Computed properties of RuNi2Ga3 (P4/mmm)

The starting structure is a calculated one from the Alexandria database (agm005774143).

How was it computed?
The geometry is from r2SCAN (our DFT code, 500 eV cutoff) under symmetry constraints. Values from the hybrid HSE06 (our DFT code), PBEsol (our DFT code) and the machine-learned potential MACE-MPA-0 follow a separate relaxation.

Computing times, on virtual CPUs of a shared AMD EPYC server
Method | k-points | One run
r2SCAN (our DFT code) | 12×12×5 | 44 s on 1 CPU
r2SCAN (VASP) | 12×12×5 | not given
PBEsol (our DFT code) | 12×12×5 | 34 s on 1 CPU
MVS (VASP) | 12×12×5 | not given
r2SCAN (our DFT code, second run) | 12×12×5 | 82 s on 2 CPUs
HISS (our DFT code) | 10×10×4 | 52 s on 4 CPUs
HSE06 (our DFT code) | 10×10×4 | 49 s on 4 CPUs
MACE-MPA-0 | n/a | under 1 s on 1 CPU
One run is the wall time to compute the 6-atom cell from scratch, at fixed geometry with those k-points, plus any analysis of its bands, orbitals and charges, which differs between methods.

The properties listed below are for a state with no moment on Ni. HSE06 tends to make a metal's bands too wide and its moments too large, so a GGA is often nearer to measurement. The density of states is a broadened average over interpolated bands, and can be 20% or more from the value at the Fermi level itself.

Where are the atoms?
data_RuNi2Ga3
_symmetry_space_group_name_H-M 'P4/mmm'
_symmetry_Int_Tables_number 123
_cell_length_a 2.998
_cell_length_b 2.998
_cell_length_c 8.346
_cell_angle_alpha 90
_cell_angle_beta 90
_cell_angle_gamma 90
loop_
_atom_site_label
_atom_site_fract_x
_atom_site_fract_y
_atom_site_fract_z
Ni1 0 0 0.342
Ga1 0.5 0.5 0.5
Ga2 0.5 0.5 0.1726
Ru1 0 0 0

What does the calculation predict?
Formation energy (eV/atom): r2SCAN gives −0.368, HSE06 gives −0.474, PBEsol gives −0.392, MACE-MPA-0 gives −0.371
Volume per atom (Å³): r2SCAN gives 12.51, HSE06 gives 12.54, PBEsol gives 12.42, MACE-MPA-0 gives 12.96
Bulk modulus (GPa): PBEsol gives 190, MACE-MPA-0 gives 165
Density of states at E_F (states/eV per atom): r2SCAN gives 0.35, HSE06 gives 0.26, PBEsol gives 0.40
Shear modulus (GPa): PBEsol gives 77, MACE-MPA-0 gives 58
Debye temperature from elasticity (K): PBEsol gives 410, MACE-MPA-0 gives 359

It has no band gap in r2SCAN, and the states at the Fermi level are mainly Ni d and Ru d. It has none in HISS or HSE06 either.

What is known of its stability?
At 0 K, PBEsol finds no imaginary vibration at the zone centre.